Relaxed structures: BaNbO3

In BaNbO3, one Nb atom in 7 was replaced by Sb or Ta. All runs used one cell of 35 atoms, in which the atoms and the lattice relaxed.

BaNbO3 (Pm-3m), relaxed in N12 (VASP):
{"group": "Pm-3m", "cell": {"a": 4.065}, "sites": [["Ba", "1b", 0.5, 0.5, 0.5], ["Nb", "1a", 0, 0, 0], ["O", "3d", 0, 0, 0.5]]}

BaNbO3 (Pm-3m), relaxed in r2SCAN+SOC (our DFT code):
{"group": "Pm-3m", "cell": {"a": 4.1}, "sites": [["Ba", "1b", 0.5, 0.5, 0.5], ["Nb", "1a", 0, 0, 0], ["O", "3d", 0, 0, 0.5]]}

BaNbO3 (Pm-3m), relaxed in HSE06 (our DFT code):
{"group": "Pm-3m", "cell": {"a": 4.08}, "sites": [["Ba", "1a", 0, 0, 0], ["Nb", "1b", 0.5, 0.5, 0.5], ["O", "3c", 0, 0.5, 0.5]]}

Sb substituting for Nb in BaNbO3 (Pm-3m), 1 in 7, relaxed in r2SCAN (our DFT code):
{"group": "R-3", "cell": {"a": 15.503, "c": 7.177}, "sites": [["Ba", "3a", 0, 0, 0], ["Ba", "18f", 0.0474, 0.8104, 0.6664], ["Nb", "18f", 0.0491, 0.8073, 0.1605], ["O", "9e", 0, 0.5, 0], ["O", "18f", 0.024, 0.4036, 0.338], ["O", "18f", 0.0255, 0.8976, 0.3198], ["O", "18f", 0.0714, 0.2172, 0.9999], ["Sb", "3b", 0, 0, 0.5]]}

Sb substituting for Nb in BaNbO3 (Pm-3m), 1 in 7, relaxed in PBEsol (our DFT code):
{"group": "R-3", "cell": {"a": 15.404, "c": 7.134}, "sites": [["Ba", "3a", 0, 0, 0], ["Ba", "18f", 0.0473, 0.8105, 0.6664], ["Nb", "18f", 0.0493, 0.8071, 0.1599], ["O", "9e", 0, 0.5, 0], ["O", "18f", 0.0242, 0.4035, 0.3391], ["O", "18f", 0.0253, 0.8976, 0.3194], ["O", "18f", 0.0714, 0.2174, 0.0002], ["Sb", "3b", 0, 0, 0.5]]}

Sb substituting for Nb in BaNbO3 (Pm-3m), 1 in 7, relaxed in N12 (VASP):
{"group": "R-3", "cell": {"a": 15.368, "c": 7.116}, "sites": [["Ba", "3b", 0, 0, 0.5], ["Ba", "18f", 0.0474, 0.237, 0.1666], ["Nb", "18f", 0.049, 0.2418, 0.6607], ["O", "9d", 0, 0.5, 0.5], ["O", "18f", 0.024, 0.6205, 0.8381], ["O", "18f", 0.0254, 0.1277, 0.8198], ["O", "18f", 0.0715, 0.8543, 0.4999], ["Sb", "3a", 0, 0, 0]]}

Sb substituting for Nb in BaNbO3 (Pm-3m), 1 in 7, relaxed in r2SCAN+SOC (our DFT code):
{"group": "R-3", "cell": {"a": 15.502, "c": 7.177}, "sites": [["Ba", "3b", 0, 0, 0.5], ["Ba", "18f", 0.0473, 0.2369, 0.1664], ["Nb", "18f", 0.0491, 0.2419, 0.6605], ["O", "9d", 0, 0.5, 0.5], ["O", "18f", 0.024, 0.6204, 0.8379], ["O", "18f", 0.0255, 0.1279, 0.8198], ["O", "18f", 0.0714, 0.8542, 0.4999], ["Sb", "3a", 0, 0, 0]]}

Sb substituting for Nb in BaNbO3 (Pm-3m), 1 in 7, relaxed in HSE06 (our DFT code):
{"group": "R-3", "cell": {"a": 15.442, "c": 7.145}, "sites": [["Ba", "3a", 0, 0, 0], ["Ba", "18f", 0.0475, 0.8102, 0.6669], ["Nb", "18f", 0.0494, 0.8074, 0.1606], ["O", "9e", 0, 0.5, 0], ["O", "18f", 0.0238, 0.4037, 0.3369], ["O", "18f", 0.0258, 0.8973, 0.3202], ["O", "18f", 0.0711, 0.217, 0.9997], ["Sb", "3b", 0, 0, 0.5]]}

Ta substituting for Nb in BaNbO3 (Pm-3m), 1 in 7, relaxed in r2SCAN (our DFT code):
{"group": "R-3", "cell": {"a": 15.341, "c": 7.101}, "sites": [["Ba", "3a", 0, 0, 0], ["Ba", "18f", 0.0478, 0.809, 0.6673], ["Nb", "18f", 0.048, 0.8092, 0.166], ["O", "9e", 0, 0.5, 0], ["O", "18f", 0.0236, 0.9062, 0.3359], ["O", "18f", 0.024, 0.405, 0.3333], ["O", "18f", 0.0714, 0.2141, 0.0002], ["Ta", "3b", 0, 0, 0.5]]}

Ta substituting for Nb in BaNbO3 (Pm-3m), 1 in 7, relaxed in PBEsol (our DFT code):
{"group": "R-3", "cell": {"a": 15.241, "c": 7.055}, "sites": [["Ba", "3b", 0, 0, 0.5], ["Ba", "18f", 0.0478, 0.2389, 0.1673], ["Nb", "18f", 0.0479, 0.2387, 0.6661], ["O", "9d", 0, 0.5, 0.5], ["O", "18f", 0.0237, 0.1178, 0.8352], ["O", "18f", 0.024, 0.619, 0.8333], ["O", "18f", 0.0713, 0.8573, 0.5001], ["Ta", "3a", 0, 0, 0]]}

Ta substituting for Nb in BaNbO3 (Pm-3m), 1 in 7, relaxed in N12 (VASP):
{"group": "R-3", "cell": {"a": 15.211, "c": 7.041}, "sites": [["Ba", "3a", 0, 0, 0], ["Ba", "18f", 0.0478, 0.809, 0.6673], ["Nb", "18f", 0.048, 0.8092, 0.1661], ["O", "9e", 0, 0.5, 0], ["O", "18f", 0.0236, 0.906, 0.3355], ["O", "18f", 0.024, 0.4049, 0.3333], ["O", "18f", 0.0714, 0.2141, 0.0001], ["Ta", "3b", 0, 0, 0.5]]}

Ta substituting for Nb in BaNbO3 (Pm-3m), 1 in 7, relaxed in r2SCAN+SOC (our DFT code):
{"group": "R-3", "cell": {"a": 15.34, "c": 7.101}, "sites": [["Ba", "3b", 0, 0, 0.5], ["Ba", "18f", 0.0478, 0.2388, 0.1673], ["Nb", "18f", 0.048, 0.2388, 0.666], ["O", "9d", 0, 0.5, 0.5], ["O", "18f", 0.0236, 0.1173, 0.8359], ["O", "18f", 0.024, 0.619, 0.8333], ["O", "18f", 0.0714, 0.8573, 0.5002], ["Ta", "3a", 0, 0, 0]]}

Ta substituting for Nb in BaNbO3 (Pm-3m), 1 in 7, relaxed in HSE06 (our DFT code):
{"group": "R-3", "cell": {"a": 15.272, "c": 7.07}, "sites": [["Ba", "3a", 0, 0, 0], ["Ba", "18f", 0.0478, 0.809, 0.6674], ["Nb", "18f", 0.0481, 0.809, 0.1658], ["O", "9e", 0, 0.5, 0], ["O", "18f", 0.0237, 0.9061, 0.3356], ["O", "18f", 0.0241, 0.4049, 0.3336], ["O", "18f", 0.0715, 0.2142, 0.0002], ["Ta", "3b", 0, 0, 0.5]]}
